Relaxed structures: WNbTe4

In WNbTe4 at 4 GPa, every W atom was replaced by Ti, Sn or Re. Each began in the structure of WNbTe4, and the atoms and the lattice relaxed at 4 GPa within its symmetry.

TiNbTe4 (P-6m2), at 4 GPa, relaxed in rev-vdW-DF2 (VASP):
{"group": "P-6m2", "cell": {"a": 3.616, "c": 13.22}, "sites": [["Nb", "1a", 0, 0, 0], ["Te", "2g", 0, 0, 0.3651], ["Te", "2h", "1/3", "2/3", 0.1391], ["Ti", "1d", "1/3", "2/3", 0.5]]}

SnNbTe4 (P-6m2), at 4 GPa, relaxed in rev-vdW-DF2 (VASP):
{"group": "P-6m2", "cell": {"a": 3.592, "c": 14.169}, "sites": [["Nb", "1a", 0, 0, 0], ["Sn", "1d", "1/3", "2/3", 0.5], ["Te", "2g", 0, 0, 0.3425], ["Te", "2h", "1/3", "2/3", 0.1309]]}

ReNbTe4 (P-6m2), at 4 GPa, relaxed in rev-vdW-DF2 (VASP):
{"group": "P-6m2", "cell": {"a": 3.569, "c": 13.005}, "sites": [["Nb", "1a", 0, 0, 0], ["Re", "1d", "1/3", "2/3", 0.5], ["Te", "2g", 0, 0, 0.3666], ["Te", "2h", "1/3", "2/3", 0.1423]]}
